Computed properties of CdZnSi2Sb3P (P1)

This crystal was modelled from CdZnSi2P4 (I-4) by replacing 75% of the P by Sb in an ordered pattern.

Method
Structure relaxed by HSE06 in a DFT program. Relaxed separately: r2SCAN and the machine-learned potential SevenNet-l3i5.

Computing times, on virtual CPUs of a shared AMD EPYC server
Method | k-points | One run
HSE06 | 6×6×6 | 2.6 min on 6 CPUs
r2SCAN | 6×6×6 | 4.4 min on 1 CPU
r2SCAN+SOC | 6×6×6 | 2.6 min on 4 CPUs
SevenNet-l3i5 | n/a | under 1 s on 1 CPU
One run is the wall time to compute the 8-atom cell from scratch, at fixed geometry with those k-points, plus any analysis of its bands, orbitals and charges, which differs between methods.

Spin-orbit coupling is left out of the properties listed below, though the crystal holds Sb. The formation energy's elemental references include orthorhombic P.

Structure
The crystal is triclinic (P1). Its primitive cell in POSCAR format:
CdZnSi2Sb3P
1.0
-2.9398 3.0283 5.7557
3.0705 -3.0593 5.8404
2.9304 3.0499 -5.7719
Si Sb P Zn Cd
2 3 1 1 1
Direct
0.5256 0.489 0.0011
0.7614 0.2623 0.5372
0.4063 0.8687 0.0175
0.1347 0.1368 0.5297
0.6162 0.6037 0.4795
0.8496 0.3888 0.98
0.2176 0.7195 0.4543
0.9885 0.0313 0.0007

Properties
Property | HSE06 | r2SCAN | SevenNet-l3i5
Band gap (eV) | 1.15 | 0.79 | n/a
Formation energy (eV/atom) | −0.063 | −0.054 | −0.016
Volume per atom (Å³) | 26.43 | 26.40 | 26.85
Bulk modulus (GPa) | n/a | n/a | 47
Harmonic-mean electron mass (m_e) | n/a | 0.199 | n/a
Harmonic-mean hole mass (m_e) | n/a | 0.16 | n/a

In HSE06 the gap is indirect. PBEsol in a DFT program disagrees on the band gap, giving 0.50 eV.

Stability
At 0 K, PBEsol in a DFT program finds no imaginary vibration at the zone centre. Its HSE06 energy of mixing from CdZnSi2P4 and CdZnSi2Sb4 in the I-4 structure is +28 meV/atom.